Relaxed structures: TaNbN

In TaNbN, one Nb atom in 9 was replaced by Sb, W or Bi. All runs used one cell of 27 atoms, in which the atoms and the lattice relaxed.

Sb substituting for Nb in TaNbN (P3m1), 1 in 9, relaxed in PBEsol:
{"group": "R3m", "cell": {"a": 9.205, "c": 14.873}, "sites": [["N", "9b", 0.1062, 0.2123, 0.8804], ["N", "9b", 0.1094, 0.5547, 0.892], ["N", "9b", 0.1096, 0.5548, 0.2188], ["Nb", "3a", 0, 0, 0.3092], ["Nb", "3a", 0, 0, 0.6365], ["Nb", "18c", 0.0007, 0.3303, 0.9703], ["Sb", "3a", 0, 0, 0.0091], ["Ta", "9b", 0.2209, 0.4418, 0.8129], ["Ta", "9b", 0.2219, 0.4438, 0.1373], ["Ta", "9b", 0.222, 0.111, 0.7999]]}

W substituting for Nb in TaNbN (P3m1), 1 in 9, relaxed in PBEsol:
{"group": "R3m", "cell": {"a": 9.279, "c": 14.376}, "sites": [["N", "9b", 0.1107, 0.5553, 0.2218], ["N", "9b", 0.1108, 0.5554, 0.5554], ["N", "9b", 0.111, 0.222, 0.2215], ["Nb", "3a", 0, 0, 0.3063], ["Nb", "3a", 0, 0, 0.6393], ["Nb", "18c", 0.0004, 0.3321, 0.9725], ["Ta", "9b", 0.2206, 0.1103, 0.1376], ["Ta", "9b", 0.2214, 0.1107, 0.8064], ["Ta", "9b", 0.2217, 0.1108, 0.4729], ["W", "3a", 0, 0, 0.9727]]}

Bi substituting for Nb in TaNbN (P3m1), 1 in 9, relaxed in PBEsol:
{"group": "R3m", "cell": {"a": 9.237, "c": 14.911}, "sites": [["Bi", "3a", 0, 0, 0.0075], ["N", "9b", 0.1071, 0.2142, 0.88], ["N", "9b", 0.1088, 0.5544, 0.8918], ["N", "9b", 0.1104, 0.5552, 0.2186], ["Nb", "3a", 0, 0, 0.3084], ["Nb", "3a", 0, 0, 0.6367], ["Nb", "18c", 0.0002, 0.3324, 0.9703], ["Ta", "9b", 0.2205, 0.441, 0.8145], ["Ta", "9b", 0.2218, 0.4436, 0.1368], ["Ta", "9b", 0.222, 0.111, 0.8002]]}
